Relaxed structures: ZnSiAs2

In ZnSiAs2, one As atom in 16 was replaced by Sb or Te. All runs used one cell of 32 atoms, in which the atoms and the lattice relaxed.

ZnSiAs2 (I-42d), relaxed in SOGGA (VASP):
{"group": "I-42d", "cell": {"a": 5.581, "c": 10.861}, "sites": [["As", "8d", 0.2395, 0.75, 0.625], ["Si", "4b", 0, 0, 0.5], ["Zn", "4a", 0, 0, 0]]}

ZnSiAs2 (I-42d), relaxed in r2SCAN+rVV10 (our DFT code):
{"group": "I-42d", "cell": {"a": 5.591, "c": 10.876}, "sites": [["As", "8d", 0.2375, 0.75, 0.625], ["Si", "4b", 0, 0, 0.5], ["Zn", "4a", 0, 0, 0]]}

Sb substituting for As in ZnSiAs2 (I-42d), 1 in 16, relaxed in r2SCAN (our DFT code):
32
Lattice="5.6436 -5.6373 -0.0079 -5.6436 -5.6373 0.0079 0.0154 -5.6373 -10.971" pbc="T T T"
Si -2.793 -8.456 -10.96
Zn 0.013 -5.656 -10.952
As 1.515 -12.654 -9.636
As -1.424 -9.869 -9.633
As 4.154 -9.874 -9.626
As 1.516 -7.079 -9.624
Zn -0.057 -14.007 -8.332
Si -2.742 -11.321 -8.3
Si 2.83 -11.269 -8.227
Zn 0.019 -8.455 -8.225
As -1.395 -12.616 -6.857
Sb -4.223 -9.872 -6.851
As 1.421 -9.94 -6.859
As -1.408 -6.979 -6.853
Si 0.011 -11.269 -5.49
Zn 2.822 -8.455 -5.493
Zn -2.745 -8.37 -5.378
Si -0.061 -5.684 -5.41
As -1.313 -9.874 -4.092
As 1.325 -7.079 -4.093
As -4.317 -7.017 -4.074
As -1.378 -4.232 -4.077
Zn 2.828 -5.656 -2.766
Si 0.017 -8.486 -2.71
Zn -2.837 -5.63 -2.686
Si -0.01 -2.818 -2.75
As -1.409 -7.143 -1.369
As 4.235 -7.125 -1.377
As 1.416 -4.161 -1.425
As 1.41 -9.798 -1.321
Zn 0.019 -5.63 -0.053
Si 2.808 -2.848 -0.037

Sb substituting for As in ZnSiAs2 (I-42d), 1 in 16, relaxed in PBEsol (our DFT code):
32
Lattice="5.6251 -5.6192 -0.008 -5.6251 -5.6192 0.008 0.0157 -5.6192 -10.9467" pbc="T T T"
Si -2.782 -8.429 -10.934
Zn 0.013 -5.641 -10.926
As 1.5 -12.611 -9.616
As -1.406 -9.838 -9.61
As 4.153 -9.843 -9.605
As 1.5 -7.057 -9.602
Zn -0.058 -13.957 -8.318
Si -2.734 -11.284 -8.28
Si 2.821 -11.231 -8.208
Zn 0.019 -8.427 -8.207
As -1.391 -12.588 -6.84
As 1.416 -9.895 -6.844
Sb -4.209 -9.828 -6.836
As -1.402 -6.968 -6.839
Si 0.011 -11.231 -5.479
Zn 2.813 -8.427 -5.481
Zn -2.735 -8.338 -5.362
Si -0.059 -5.664 -5.4
As -1.321 -9.843 -4.083
As 1.332 -7.057 -4.086
As -4.293 -6.992 -4.063
As -1.387 -4.219 -4.069
Zn 2.819 -5.641 -2.761
Si 0.018 -8.46 -2.704
Zn -2.828 -5.611 -2.677
Si -0.01 -2.81 -2.746
As -1.404 -7.109 -1.366
As 4.221 -7.091 -1.374
As 1.412 -4.16 -1.426
As 1.404 -9.779 -1.315
Zn 0.019 -5.611 -0.055
Si 2.799 -2.841 -0.037

Sb substituting for As in ZnSiAs2 (I-42d), 1 in 16, relaxed in SOGGA (VASP):
32
Lattice="5.6132 -5.6072 -0.0082 -5.6132 -5.6072 0.0082 0.016 -5.6072 -10.9169" pbc="T T T"
Si -2.776 -8.411 -10.903
Zn 0.013 -5.632 -10.895
As 1.496 -12.581 -9.592
As -1.399 -9.817 -9.585
As 4.147 -9.824 -9.579
As 1.496 -7.044 -9.575
Zn -0.059 -13.925 -8.3
Si -2.726 -11.259 -8.258
Si 2.815 -11.207 -8.185
Zn 0.018 -8.408 -8.184
As -1.387 -12.562 -6.821
As 1.413 -9.87 -6.825
Sb -4.2 -9.799 -6.817
As -1.399 -6.955 -6.821
Si 0.011 -11.207 -5.465
Zn 2.808 -8.408 -5.467
Si -0.06 -5.652 -5.384
Zn -2.727 -8.318 -5.342
As -1.32 -9.824 -4.071
As -4.283 -6.974 -4.05
As 1.33 -7.044 -4.075
As -1.388 -4.21 -4.057
Zn 2.813 -5.632 -2.755
Si 0.018 -8.444 -2.696
Zn -2.821 -5.599 -2.666
Si -0.011 -2.804 -2.739
As -1.401 -7.094 -1.363
As 4.212 -7.075 -1.371
As 1.41 -4.154 -1.425
As 1.401 -9.761 -1.308
Zn 0.019 -5.599 -0.059
Si 2.792 -2.837 -0.038

Sb substituting for As in ZnSiAs2 (I-42d), 1 in 16, relaxed in r2SCAN+rVV10 (our DFT code):
32
Lattice="5.6241 -5.6179 -0.0078 -5.6241 -5.6179 0.0078 0.0152 -5.6179 -10.9338" pbc="T T T"
Si -2.783 -8.426 -10.922
Zn 0.012 -5.638 -10.913
As 1.507 -12.609 -9.604
As -1.415 -9.835 -9.6
As 4.142 -9.84 -9.593
As 1.508 -7.055 -9.591
Zn -0.058 -13.957 -8.306
Si -2.732 -11.282 -8.272
Si 2.82 -11.23 -8.199
Zn 0.019 -8.425 -8.196
As -1.39 -12.576 -6.833
As 1.416 -9.902 -6.836
Sb -4.209 -9.834 -6.828
As -1.403 -6.958 -6.83
Si 0.011 -11.23 -5.472
Zn 2.812 -8.425 -5.475
Zn -2.735 -8.339 -5.357
Si -0.061 -5.664 -5.391
As -1.311 -9.84 -4.078
As 1.323 -7.055 -4.08
As -4.3 -6.991 -4.059
As -1.378 -4.217 -4.063
Zn 2.819 -5.638 -2.758
Si 0.018 -8.458 -2.7
Zn -2.827 -5.61 -2.675
Si -0.01 -2.809 -2.742
As -1.404 -7.116 -1.365
As 4.22 -7.098 -1.373
As 1.411 -4.15 -1.423
As 1.405 -9.768 -1.314
Zn 0.019 -5.61 -0.055
Si 2.798 -2.84 -0.037

Sb substituting for As in ZnSiAs2 (I-42d), 1 in 16, relaxed in HSE06 (our DFT code):
32
Lattice="5.6648 -5.6573 -0.0088 -5.6648 -5.6573 0.0088 0.0172 -5.6573 -10.9919" pbc="T T T"
Si -2.801 -8.486 -10.981
Zn 0.015 -5.676 -10.972
As 1.537 -12.7 -9.654
As -1.442 -9.904 -9.651
As 4.157 -9.909 -9.643
As 1.539 -7.103 -9.642
Zn -0.055 -14.057 -8.347
Si -2.751 -11.358 -8.314
Si 2.841 -11.309 -8.243
Zn 0.021 -8.484 -8.24
As -1.398 -12.647 -6.87
As 1.427 -9.989 -6.872
Sb -4.238 -9.922 -6.863
As -1.413 -6.989 -6.865
Si 0.012 -11.309 -5.501
Zn 2.833 -8.484 -5.504
Zn -2.756 -8.399 -5.389
Si -0.06 -5.701 -5.421
As -1.303 -9.909 -4.101
As 1.315 -7.103 -4.102
As -4.348 -7.043 -4.082
As -1.369 -4.247 -4.084
Zn 2.839 -5.676 -2.772
Si -0.01 -2.828 -2.755
Si 0.017 -8.516 -2.716
Zn -2.848 -5.651 -2.691
As -1.414 -7.183 -1.372
As 4.251 -7.164 -1.381
As 1.422 -4.161 -1.427
As 1.415 -9.819 -1.325
Zn 0.02 -5.651 -0.053
Si 2.82 -2.858 -0.036

Te substituting for As in ZnSiAs2 (I-42d), 1 in 16, relaxed in r2SCAN (our DFT code):
32
Lattice="5.6745 -5.5924 -0.0608 -5.6745 -5.5924 0.0608 0.1187 -5.5924 -11.0452" pbc="T T T"
Zn 0.114 -5.601 -11.007
As -1.226 -9.757 -9.759
As 1.629 -12.587 -9.713
As 4.277 -9.813 -9.706
As 1.661 -7.003 -9.71
Zn 0.035 -13.878 -8.394
Si -2.521 -11.219 -8.44
Si 2.912 -11.174 -8.307
Zn 0.142 -8.334 -8.276
As -1.313 -12.536 -6.891
Te -4.182 -9.963 -6.858
As 1.493 -9.864 -6.918
As -1.376 -6.943 -6.885
Zn 2.844 -8.334 -5.561
Si 0.073 -11.174 -5.53
Zn -2.724 -8.285 -5.382
Si -0.168 -5.627 -5.336
As -1.292 -9.813 -4.131
As -4.318 -6.994 -4.063
As 1.325 -7.003 -4.127
As -1.463 -4.165 -4.017
Zn 2.872 -5.601 -2.83
Si 0.015 -8.405 -2.741
Si -0.005 -2.795 -2.749
Zn -2.885 -5.6 -2.632
As 1.471 -4.126 -1.462
As -1.404 -7.085 -1.365
As 4.271 -7.054 -1.426
As 1.396 -9.719 -1.33
Zn 0.078 -5.6 -0.098
Si -2.823 -8.405 0.01
Si -2.803 -2.795 0.018

Te substituting for As in ZnSiAs2 (I-42d), 1 in 16, relaxed in PBEsol (our DFT code):
32
Lattice="5.6521 -5.6064 -0.0445 -5.6521 -5.6064 0.0445 0.0872 -5.6064 -10.967" pbc="T T T"
Zn 0.083 -5.616 -10.952
As -1.287 -9.791 -9.652
As 1.585 -12.603 -9.64
As 4.25 -9.833 -9.641
As 1.58 -7.034 -9.639
Zn -0.015 -13.886 -8.353
Si -2.59 -11.278 -8.361
Si 2.887 -11.196 -8.245
Zn 0.111 -8.385 -8.216
As 1.468 -9.885 -6.865
As -1.368 -6.968 -6.86
As -1.349 -12.574 -6.826
Te -4.185 -9.915 -6.821
Si 0.048 -11.196 -5.486
Zn 2.825 -8.385 -5.515
Zn -2.702 -8.28 -5.333
Si -0.127 -5.671 -5.326
As -1.315 -9.833 -4.09
As 1.355 -7.034 -4.092
As -4.302 -6.997 -4.046
As -1.43 -4.185 -4.034
Zn 2.852 -5.616 -2.779
Si 0.013 -8.424 -2.718
Zn -2.855 -5.607 -2.65
Si 0.001 -2.806 -2.734
As -1.402 -7.081 -1.36
As 4.25 -7.073 -1.404
As 1.447 -4.151 -1.43
As 1.401 -9.757 -1.334
Zn 0.051 -5.607 -0.069
Si -2.818 -8.424 -0.001
Si -2.805 -2.806 0.014

Te substituting for As in ZnSiAs2 (I-42d), 1 in 16, relaxed in SOGGA (VASP):
32
Lattice="5.641 -5.5798 -0.045 -5.641 -5.5798 0.045 0.0883 -5.5798 -10.9286" pbc="T T T"
Zn 0.08 -5.59 -10.905
As 1.576 -12.546 -9.606
As 4.241 -9.787 -9.603
As -1.266 -9.738 -9.631
As 1.585 -6.995 -9.604
Zn -0.006 -13.831 -8.314
Si -2.56 -11.222 -8.341
Si 2.877 -11.143 -8.218
Zn 0.114 -8.335 -8.189
As -1.338 -12.518 -6.798
Te -4.176 -9.895 -6.797
As 1.465 -9.832 -6.842
As -1.372 -6.938 -6.84
Si 0.054 -11.143 -5.465
Zn 2.817 -8.335 -5.494
Zn -2.704 -8.251 -5.324
Si -0.15 -5.642 -5.297
As -1.31 -9.787 -4.081
As 1.346 -6.995 -4.079
As -4.286 -6.966 -4.032
As -1.444 -4.159 -4.007
Zn 2.851 -5.59 -2.778
Si 0.012 -8.384 -2.711
Si -0.002 -2.789 -2.726
Zn -2.855 -5.583 -2.63
As -1.399 -7.05 -1.355
As 4.242 -7.034 -1.4
As 1.45 -4.13 -1.432
As 1.392 -9.71 -1.322
Zn 0.057 -5.583 -0.08
Si -2.811 -8.384 0.001
Si -2.797 -2.789 0.016

Te substituting for As in ZnSiAs2 (I-42d), 1 in 16, relaxed in r2SCAN+rVV10 (our DFT code):
32
Lattice="5.6536 -5.5684 -0.0613 -5.6536 -5.5684 0.0613 0.1196 -5.5684 -11.0043" pbc="T T T"
Zn 0.113 -5.578 -10.963
As 1.62 -12.534 -9.677
As 4.264 -9.772 -9.669
As -1.214 -9.713 -9.723
As 1.654 -6.971 -9.672
Zn 0.038 -13.821 -8.362
Si -2.507 -11.17 -8.408
Si 2.9 -11.125 -8.277
Zn 0.142 -8.293 -8.244
As -1.305 -12.485 -6.864
As 1.488 -9.817 -6.893
As -1.372 -6.916 -6.861
Te -4.165 -9.918 -6.832
Si 0.076 -11.125 -5.509
Zn 2.834 -8.293 -5.542
Zn -2.715 -8.253 -5.363
Si -0.171 -5.601 -5.317
As -1.288 -9.772 -4.117
As 1.322 -6.971 -4.114
As -4.298 -6.966 -4.048
As -1.464 -4.145 -4.002
Zn 2.863 -5.578 -2.823
Si 0.017 -8.369 -2.731
Si -0.004 -2.784 -2.739
Zn -2.876 -5.577 -2.621
As 1.467 -4.113 -1.458
As -1.398 -7.053 -1.36
As 4.255 -7.021 -1.422
As 1.39 -9.681 -1.323
Zn 0.079 -5.577 -0.1
Si -2.814 -8.369 0.011
Si -2.793 -2.784 0.019
